Computed properties of Hf2Zr2CN3 (P4/mmm)

This crystal was modelled from Hf2Nb2CN3 (P4/mmm; itself made from NbN by substitution) by replacing Nb by Zr.

The geometry is from PBEsol (our DFT code, 420 eV cutoff) under symmetry constraints. Values from the machine-learned potential SevenNet-0 follow a separate relaxation.

Computing times, on virtual CPUs of a shared AMD EPYC server
Method | k-points | One run
PBEsol (our DFT code) | 8×8×8 | 38 s on 1 CPU
r2SCAN (our DFT code) | 8×8×8 | 41 s on 1 CPU
r2SCAN-L (VASP) | 8×8×8 | not given
HSE06 (our DFT code) | 7×7×7 | 42 s on 4 CPUs
SevenNet-0 | n/a | under 1 s on 1 CPU
One run is the wall time to compute the 8-atom cell from scratch, at fixed geometry with those k-points, plus any analysis of its bands, orbitals and charges, which differs between methods.

The formation energy's elemental references include diamond-cubic C. The resistivity is only the part that phonons cause in a perfect, ordered crystal, by the Boltzmann equation with harmonic phonons and no thermal expansion. In tests, half of 74 compounds measured 1.1 to 2 times r2SCAN's value, or 1.2 to 2.1 times PBEsol's, in part from their defects. A quarter measured more, carbides often several times as much, and a few about a third less than was computed. Spin-orbit coupling is left out, and can matter with Hf: in tests with Ta, W, Re, Ir and Pt, leaving it out put the resistivity 4 to 36% low. The mean over directions is the inverse of the mean conductivity, and is near a polycrystal's value.

The crystal is tetragonal (P4/mmm). Its primitive cell in POSCAR format:
Hf2Zr2CN3
1.0
4.5566 0 0
0 4.5566 0
0 0 4.5527
C N Zr Hf
1 3 2 2
Direct
0 0 0.5
0 0.5 0
0.5 0 0
0.5 0.5 0.5
0.5 0 0.5
0 0.5 0.5
0.5 0.5 0
0 0 0

At 0 K, PBEsol finds no imaginary vibration in a supercell of 216 atoms, though r2SCAN in our DFT code finds an imaginary vibration in a supercell of 216 atoms, which may only come from too few k-points.

Method | Formation energy (eV/atom) | Volume per atom (Å³) | Resistivity from phonons at 300 K (mean over directions), in μΩ cm | Bulk modulus (GPa)
PBEsol | −1.701 | 11.82 | 12.8 | 270
SevenNet-0 | −1.586 | 12.22 | n/a | 253

It has no band gap in PBEsol, and the states at the Fermi level are mainly Zr d and Hf d. It has none in HSE06 either.